Relaxed structures: Li2TaVO6

A uniaxial stress strained Li2TaVO6 along [0001]. Positive strain is tensile. The atoms and the rest of the lattice relaxed, so that the only stress is the imposed one.

Li2TaVO6 (R3), +1% uniaxial strain along [0001], relaxed in PBE (VASP):
{"group": "R3", "cell": {"a": 5.093, "c": 13.84}, "sites": [["Li", "3a", 0, 0, 0.2793], ["Li", "3a", 0, 0, 0.7943], ["O", "9b", 0.0066, 0.3904, 0.7306], ["O", "9b", 0.0515, 0.7022, 0.5669], ["Ta", "3a", 0, 0, 0.5039], ["V", "3a", 0, 0, 0.0062]]}

Li2TaVO6 (R3), +2% uniaxial strain along [0001], relaxed in PBE (VASP):
{"group": "R3", "cell": {"a": 5.083, "c": 13.977}, "sites": [["Li", "3a", 0, 0, 0.2049], ["Li", "3a", 0, 0, 0.72], ["O", "9b", 0.0156, 0.6313, 0.7667], ["O", "9b", 0.057, 0.3398, 0.603], ["Ta", "3a", 0, 0, 0.496], ["V", "3a", 0, 0, 0.9937]]}

Li2TaVO6 (R3), +3% uniaxial strain along [0001], relaxed in PBE (VASP):
{"group": "R3", "cell": {"a": 5.074, "c": 14.114}, "sites": [["Li", "3a", 0, 0, 0.2806], ["Li", "3a", 0, 0, 0.796], ["O", "9b", 0.0064, 0.3903, 0.73], ["O", "9b", 0.0505, 0.7018, 0.5664], ["Ta", "3a", 0, 0, 0.504], ["V", "3a", 0, 0, 0.0065]]}

Li2TaVO6 (R3), +3% uniaxial strain along [0001], other dimensions held, relaxed in PBE (VASP):
{"group": "R3", "cell": {"a": 5.105, "c": 14.114}, "sites": [["Li", "3a", 0, 0, 0.2796], ["Li", "3a", 0, 0, 0.7969], ["O", "9b", 0.0069, 0.3935, 0.7301], ["O", "9b", 0.0521, 0.7042, 0.5662], ["Ta", "3a", 0, 0, 0.5041], ["V", "3a", 0, 0, 0.0069]]}
